Relaxed structures: W2S3Se

One point defect at a time was put into W2S3Se: S vacancy (site 1 of 3); S interstitial; F interstitial. The perfect cell has 24 atoms. Its lattice was held, and the atoms relaxed.

A neutral S vacancy (site 1 of 3) in W2S3Se (P3m1), 24-atom cell, relaxed in PBE+D3(BJ) (GPAW):
{"group": "P3m1", "cell": {"a": 6.366, "c": 12.292}, "sites": [["S", "1a", 0, 0, 0.8804], ["S", "1b", "1/3", "2/3", 0.1171], ["S", "3d", 0.0017, 0.5009, 0.6251], ["S", "3d", 0.3337, 0.1668, 0.1169], ["S", "3d", 0.503, 0.006, 0.8779], ["Se", "1b", "1/3", "2/3", 0.3842], ["Se", "3d", 0.3325, 0.1663, 0.3843], ["W", "1a", 0, 0, 0.243], ["W", "1b", "1/3", "2/3", 0.7518], ["W", "3d", 0.3246, 0.1623, 0.7517], ["W", "3d", 0.5, 0.0001, 0.2435]]}

A neutral S interstitial in W2S3Se (P3m1), 24-atom cell, relaxed in PBE+D3(BJ) (GPAW):
25
Lattice="6.3664 0 0 -3.1832 5.5134 0 0 0 12.2919" pbc="T T T"
S 0.752 2.294 1.198
S 3.952 2.267 1.178
S -0.816 5.064 1.185
S 2.329 5.078 1.178
W 2.349 1.402 2.718
W 5.535 1.38 2.747
W 0.778 4.123 2.718
W 3.911 4.118 2.65
Se -0.899 5.017 4.312
Se 3.935 2.334 4.445
Se 2.378 5.031 4.445
Se 0.763 2.301 4.491
S 3.387 0.14 6.309
S 0.826 0.513 7.955
S -0.754 3.249 7.955
S 2.402 3.247 7.952
S 4.006 0.497 8.157
W -2.363 4.171 9.505
W -0.733 1.437 9.553
W 2.374 1.438 9.566
W 0.822 4.127 9.566
S 0.816 0.472 11.089
S 4.002 0.495 11.073
S -0.793 3.26 11.089
S 2.431 3.263 11.095

A neutral F interstitial in W2S3Se (P3m1), 24-atom cell, relaxed in PBE+D3(BJ) (GPAW):
{"group": "P3m1", "cell": {"a": 6.366, "c": 12.292}, "sites": [["F", "1a", 0, 0, 0.4984], ["S", "1b", "1/3", "2/3", 0.0965], ["S", "1c", "2/3", "1/3", 0.6377], ["S", "1c", "2/3", "1/3", 0.8902], ["S", "3d", 0.1665, 0.333, 0.8907], ["S", "3d", 0.168, 0.336, 0.6387], ["S", "3d", 0.3329, 0.1665, 0.096], ["Se", "1b", "1/3", "2/3", 0.3611], ["Se", "3d", 0.3355, 0.1678, 0.3608], ["W", "1a", 0, 0, 0.2205], ["W", "1a", 0, 0, 0.7652], ["W", "3d", 0.0016, 0.5008, 0.7658], ["W", "3d", 0.501, 0.0019, 0.2193]]}
